Relaxed structures: InGaPSb

In InGaPSb, every Ga atom was replaced by B or Al. Each began in the structure of InGaPSb, and the atoms and the lattice relaxed within its symmetry.

InGaPSb (R3m), relaxed in r2SCAN (our DFT code):
{"group": "R3m", "cell": {"a": 4.249, "c": 41.972}, "sites": [["Ga", "3a", 0, 0, 0.6889], ["Ga", "3a", 0, 0, 0.9369], ["In", "3a", 0, 0, 0.194], ["In", "3a", 0, 0, 0.4314], ["P", "3a", 0, 0, 0.2547], ["P", "3a", 0, 0, 0.7452], ["Sb", "3a", 0, 0, 0.0003], ["Sb", "3a", 0, 0, 0.4986]]}

InGaPSb (R3m), relaxed in LDA (CP2K):
{"group": "R3m", "cell": {"a": 4.198, "c": 41.48}, "sites": [["Ga", "3a", 0, 0, 0.6888], ["Ga", "3a", 0, 0, 0.9368], ["In", "3a", 0, 0, 0.1941], ["In", "3a", 0, 0, 0.4315], ["P", "3a", 0, 0, 0.2548], ["P", "3a", 0, 0, 0.7453], ["Sb", "3a", 0, 0, 0.0002], ["Sb", "3a", 0, 0, 0.4986]]}

InBPSb (R3m), unstable to distortion according to a learned potential, relaxed in r2SCAN (our DFT code):
{"group": "R3m", "cell": {"a": 3.52, "c": 48.253}, "sites": [["B", "3a", 0, 0, 0.6849], ["B", "3a", 0, 0, 0.9522], ["In", "3a", 0, 0, 0.217], ["In", "3a", 0, 0, 0.4206], ["P", "3a", 0, 0, 0.2734], ["P", "3a", 0, 0, 0.7241], ["Sb", "3a", 0, 0, 0.4782], ["Sb", "3a", 0, 0, 0.9997]]}

InBPSb (R3m), unstable to distortion according to a learned potential, relaxed in PBEsol (our DFT code):
{"group": "R3m", "cell": {"a": 3.47, "c": 47.08}, "sites": [["B", "3a", 0, 0, 0.6846], ["B", "3a", 0, 0, 0.9501], ["In", "3a", 0, 0, 0.2138], ["In", "3a", 0, 0, 0.4235], ["P", "3a", 0, 0, 0.2714], ["P", "3a", 0, 0, 0.7245], ["Sb", "3a", 0, 0, 0.4834], ["Sb", "3a", 0, 0, 0.9987]]}

InBPSb (R3m), unstable to distortion according to a learned potential, relaxed in LDA (CP2K):
{"group": "R3m", "cell": {"a": 3.458, "c": 46.815}, "sites": [["B", "3a", 0, 0, 0.0496], ["B", "3a", 0, 0, 0.3155], ["In", "3a", 0, 0, 0.5769], ["In", "3a", 0, 0, 0.7858], ["P", "3a", 0, 0, 0.2755], ["P", "3a", 0, 0, 0.7284], ["Sb", "3a", 0, 0, 0.0011], ["Sb", "3a", 0, 0, 0.5172]]}

InAlPSb (R3m), relaxed in r2SCAN0 (our DFT code):
{"group": "R3m", "cell": {"a": 4.23, "c": 41.76}, "sites": [["Al", "3a", 0, 0, 0.6893], ["Al", "3a", 0, 0, 0.9364], ["In", "3a", 0, 0, 0.1934], ["In", "3a", 0, 0, 0.432], ["P", "3a", 0, 0, 0.2544], ["P", "3a", 0, 0, 0.7457], ["Sb", "3a", 0, 0, 0.4988], ["Sb", "3a", 0, 0, 0.9999]]}

InAlPSb (R3m), relaxed in LDA (CP2K):
{"group": "R3m", "cell": {"a": 4.207, "c": 41.489}, "sites": [["Al", "3a", 0, 0, 0.6891], ["Al", "3a", 0, 0, 0.9363], ["In", "3a", 0, 0, 0.1938], ["In", "3a", 0, 0, 0.4318], ["P", "3a", 0, 0, 0.2548], ["P", "3a", 0, 0, 0.7456], ["Sb", "3a", 0, 0, 0.4988], ["Sb", "3a", 0, 0, 0.9999]]}

InAlPSb (R3m), held on the lattice of InGaPSb, relaxed in r2SCAN (our DFT code):
{"group": "R3m", "cell": {"a": 4.249, "c": 41.979}, "sites": [["Al", "3a", 0, 0, 0.0636], ["Al", "3a", 0, 0, 0.3107], ["In", "3a", 0, 0, 0.5683], ["In", "3a", 0, 0, 0.8063], ["P", "3a", 0, 0, 0.2545], ["P", "3a", 0, 0, 0.7453], ["Sb", "3a", 0, 0, 0.0001], ["Sb", "3a", 0, 0, 0.5013]]}

InAlPSb (R3m), held on the lattice of InGaPSb, relaxed in PBEsol (our DFT code):
{"group": "R3m", "cell": {"a": 4.229, "c": 41.804}, "sites": [["Al", "3a", 0, 0, 0.0638], ["Al", "3a", 0, 0, 0.3107], ["In", "3a", 0, 0, 0.5684], ["In", "3a", 0, 0, 0.8059], ["P", "3a", 0, 0, 0.2543], ["P", "3a", 0, 0, 0.7451], ["Sb", "3a", 0, 0, 0.0002], ["Sb", "3a", 0, 0, 0.5014]]}

InAlPSb (R3m), held on the lattice of InGaPSb, relaxed in LDA (CP2K):
{"group": "R3m", "cell": {"a": 4.199, "c": 41.478}, "sites": [["Al", "3a", 0, 0, 0.6891], ["Al", "3a", 0, 0, 0.9363], ["In", "3a", 0, 0, 0.1939], ["In", "3a", 0, 0, 0.4317], ["P", "3a", 0, 0, 0.2549], ["P", "3a", 0, 0, 0.7456], ["Sb", "3a", 0, 0, 0.4987], ["Sb", "3a", 0, 0, 0.9999]]}
